Relaxed structures: AlN

Films of AlN with (110) faces were cut to different thicknesses. Each has the bulk's composition, and bare surfaces. The in-plane lattice was held at the bulk's, and all atoms relaxed.

The (110) surface of AlN (F-43m), 4.7 Å film, relaxed in r2SCAN (VASP):
6
Lattice="4.3672 0 0 0 3.0881 0 0 0 16.1121" pbc="T T F"
N 3.197 0 6.519
Al 2.319 1.544 6.673
Al 4.318 0 8.056
N 1.027 1.544 8.056
Al 2.319 1.544 9.439
N 3.197 0 9.593

The (110) surface of AlN (F-43m), 7.8 Å film, relaxed in r2SCAN (VASP):
10
Lattice="4.3672 0 0 0 3.0881 0 0 0 19.2241" pbc="T T F"
N 3.207 0 6.542
Al 2.34 1.544 6.716
Al 4.34 0 8.024
N 1.05 1.544 8.058
N 3.259 0 9.612
Al 2.16 1.544 9.612
Al 4.34 0 11.2
N 1.05 1.544 11.166
Al 2.34 1.544 12.508
N 3.207 0 12.682
